Relaxed structures: La4IrSe2S

In La4IrSe2S, one Se atom in 8 (site 2 of 2) was replaced by Cl or Te. All runs used one cell of 32 atoms, in which the atoms and the lattice relaxed.

La4IrSe2S (P2/m), relaxed in HSEsol:
{"group": "P2/m", "cell": {"a": 7.404, "b": 4.142, "c": 7.502, "beta": 110.71}, "sites": [["Ir", "1a", 0, 0, 0], ["La", "2m", 0.2582, 0, 0.7573], ["La", "2n", 0.2245, 0.5, 0.2192], ["S", "1e", 0.5, 0.5, 0], ["Se", "1f", 0, 0.5, 0.5], ["Se", "1g", 0.5, 0, 0.5]]}

La4IrSe2S (P2/m), relaxed in HSE06:
{"group": "P2/m", "cell": {"a": 7.494, "b": 4.174, "c": 7.584, "beta": 110.84}, "sites": [["Ir", "1a", 0, 0, 0], ["La", "2m", 0.2576, 0, 0.7579], ["La", "2n", 0.2226, 0.5, 0.2176], ["S", "1e", 0.5, 0.5, 0], ["Se", "1f", 0, 0.5, 0.5], ["Se", "1g", 0.5, 0, 0.5]]}

Cl substituting for Se (site 2 of 2) in La4IrSe2S (P2/m), 1 in 8, relaxed in r2SCAN:
{"group": "C2/m", "cell": {"a": 14.959, "b": 16.708, "c": 8.689, "beta": 124.6}, "sites": [["Cl", "2c", 0, 0, 0.5], ["Ir", "2a", 0, 0, 0], ["Ir", "2b", 0, 0.5, 0], ["Ir", "4g", 0, 0.2496, 0], ["La", "4i", 0.2334, 0.5, 0.2249], ["La", "4i", 0.2482, 0, 0.2403], ["La", "8j", 0.0024, 0.3723, 0.7738], ["La", "8j", 0.0032, 0.1263, 0.7859], ["La", "8j", 0.2475, 0.2509, 0.2398], ["S", "8j", 0.2496, 0.3753, 0.9991], ["Se", "2d", 0, 0.5, 0.5], ["Se", "4h", 0, 0.2464, 0.5], ["Se", "8j", 0.2494, 0.1244, 0.4996]]}

Cl substituting for Se (site 2 of 2) in La4IrSe2S (P2/m), 1 in 8, relaxed in PBEsol:
{"group": "C2/m", "cell": {"a": 14.6, "b": 16.543, "c": 8.555, "beta": 124.89}, "sites": [["Cl", "2c", 0, 0, 0.5], ["Ir", "2a", 0, 0, 0], ["Ir", "2b", 0, 0.5, 0], ["Ir", "4g", 0, 0.2497, 0], ["La", "4i", 0.2381, 0.5, 0.229], ["La", "4i", 0.2456, 0, 0.2377], ["La", "8j", 0.0029, 0.374, 0.7678], ["La", "8j", 0.0038, 0.1261, 0.7767], ["La", "8j", 0.2456, 0.25, 0.2375], ["S", "8j", 0.2499, 0.3751, 0.0003], ["Se", "2d", 0, 0.5, 0.5], ["Se", "4h", 0, 0.2478, 0.5], ["Se", "8j", 0.2491, 0.1246, 0.5002]]}

Cl substituting for Se (site 2 of 2) in La4IrSe2S (P2/m), 1 in 8, relaxed in HSEsol:
{"group": "C2/m", "cell": {"a": 14.773, "b": 16.534, "c": 8.589, "beta": 124.62}, "sites": [["Cl", "2c", 0, 0, 0.5], ["Ir", "2a", 0, 0, 0], ["Ir", "2b", 0, 0.5, 0], ["Ir", "4g", 0, 0.2496, 0], ["La", "4i", 0.223, 0.5, 0.2153], ["La", "4i", 0.2486, 0.5, 0.7568], ["La", "8j", 0.0024, 0.3695, 0.7681], ["La", "8j", 0.0035, 0.1249, 0.7864], ["La", "8j", 0.2477, 0.2517, 0.2399], ["S", "8j", 0.2483, 0.3754, 0.9977], ["Se", "2d", 0, 0.5, 0.5], ["Se", "4h", 0, 0.2446, 0.5], ["Se", "8j", 0.2498, 0.3757, 0.5]]}

Cl substituting for Se (site 2 of 2) in La4IrSe2S (P2/m), 1 in 8, relaxed in HSE06:
{"group": "C2/m", "cell": {"a": 14.967, "b": 16.671, "c": 8.689, "beta": 124.62}, "sites": [["Cl", "2c", 0, 0, 0.5], ["Ir", "2a", 0, 0, 0], ["Ir", "2b", 0, 0.5, 0], ["Ir", "4g", 0, 0.2496, 0], ["La", "4i", 0.2193, 0.5, 0.2118], ["La", "4i", 0.2492, 0.5, 0.7574], ["La", "8j", 0.0023, 0.3691, 0.7691], ["La", "8j", 0.0033, 0.125, 0.7889], ["La", "8j", 0.2469, 0.2519, 0.2392], ["S", "8j", 0.2479, 0.3753, 0.9968], ["Se", "2d", 0, 0.5, 0.5], ["Se", "4h", 0, 0.2441, 0.5], ["Se", "8j", 0.2495, 0.3757, 0.5002]]}

Te substituting for Se (site 2 of 2) in La4IrSe2S (P2/m), 1 in 8, relaxed in r2SCAN:
{"group": "C2/m", "cell": {"a": 15.002, "b": 16.824, "c": 8.72, "beta": 124.78}, "sites": [["Ir", "2a", 0, 0, 0], ["Ir", "2b", 0, 0.5, 0], ["Ir", "4g", 0, 0.252, 0], ["La", "4i", 0.2298, 0.5, 0.2226], ["La", "4i", 0.2489, 0, 0.2411], ["La", "8j", 0.0027, 0.3717, 0.7722], ["La", "8j", 0.0029, 0.1272, 0.7874], ["La", "8j", 0.2477, 0.252, 0.2401], ["S", "8j", 0.2483, 0.3749, 0.9958], ["Se", "2d", 0, 0.5, 0.5], ["Se", "4h", 0, 0.2485, 0.5], ["Se", "8j", 0.2489, 0.3749, 0.5014], ["Te", "2c", 0, 0, 0.5]]}

Te substituting for Se (site 2 of 2) in La4IrSe2S (P2/m), 1 in 8, relaxed in PBEsol:
{"group": "C2/m", "cell": {"a": 14.676, "b": 16.634, "c": 8.597, "beta": 125.03}, "sites": [["Ir", "2a", 0, 0, 0], ["Ir", "2b", 0, 0.5, 0], ["Ir", "4g", 0, 0.2531, 0], ["La", "4i", 0.2339, 0.5, 0.226], ["La", "4i", 0.2454, 0, 0.2377], ["La", "8j", 0.0032, 0.3742, 0.7666], ["La", "8j", 0.0034, 0.1284, 0.7801], ["La", "8j", 0.2459, 0.2511, 0.2379], ["S", "8j", 0.2494, 0.3749, 0.998], ["Se", "2d", 0, 0.5, 0.5], ["Se", "4h", 0, 0.2493, 0.5], ["Se", "8j", 0.2498, 0.3749, 0.5009], ["Te", "2c", 0, 0, 0.5]]}

Te substituting for Se (site 2 of 2) in La4IrSe2S (P2/m), 1 in 8, relaxed in HSEsol:
{"group": "C2/m", "cell": {"a": 14.817, "b": 16.632, "c": 8.593, "beta": 124.66}, "sites": [["Ir", "2a", 0, 0, 0], ["Ir", "2b", 0, 0.5, 0], ["Ir", "4g", 0, 0.2521, 0], ["La", "4i", 0.2291, 0.5, 0.2217], ["La", "4i", 0.249, 0.5, 0.7573], ["La", "8j", 0.0027, 0.3709, 0.7711], ["La", "8j", 0.0029, 0.1268, 0.7877], ["La", "8j", 0.2491, 0.2526, 0.2415], ["S", "8j", 0.248, 0.375, 0.9953], ["Se", "2d", 0, 0.5, 0.5], ["Se", "4h", 0, 0.248, 0.5], ["Se", "8j", 0.2487, 0.3751, 0.5014], ["Te", "2c", 0, 0, 0.5]]}

Te substituting for Se (site 2 of 2) in La4IrSe2S (P2/m), 1 in 8, relaxed in HSE06:
{"group": "C2/m", "cell": {"a": 14.99, "b": 16.78, "c": 8.685, "beta": 124.67}, "sites": [["Ir", "2a", 0, 0, 0], ["Ir", "2b", 0, 0.5, 0], ["Ir", "4g", 0, 0.2517, 0], ["La", "4i", 0.2259, 0.5, 0.2188], ["La", "4i", 0.2488, 0.5, 0.757], ["La", "8j", 0.0025, 0.37, 0.7719], ["La", "8j", 0.0028, 0.1263, 0.7896], ["La", "8j", 0.2484, 0.2528, 0.2409], ["S", "8j", 0.2474, 0.3749, 0.9943], ["Se", "2d", 0, 0.5, 0.5], ["Se", "4h", 0, 0.2476, 0.5], ["Se", "8j", 0.2483, 0.3751, 0.5014], ["Te", "2c", 0, 0, 0.5]]}
